Relaxed structures: PbSnSSe

In PbSnSSe, every Sn atom was replaced by Mg, Zn, Ge or Cd. Each began in the structure of PbSnSSe, and the atoms and the lattice relaxed within its symmetry.

PbZnSSe (Amm2), held on the lattice of PbSnSSe, relaxed in rev-vdW-DF2 (VASP):
{"group": "Amm2", "cell": {"a": 4.289, "b": 4.209, "c": 11.74}, "sites": [["Pb", "2a", 0, 0, 0.135], ["S", "2a", 0, 0, 0.373], ["Se", "2b", 0.5, 0, 0.6442], ["Zn", "2b", 0.5, 0, 0.8479]]}
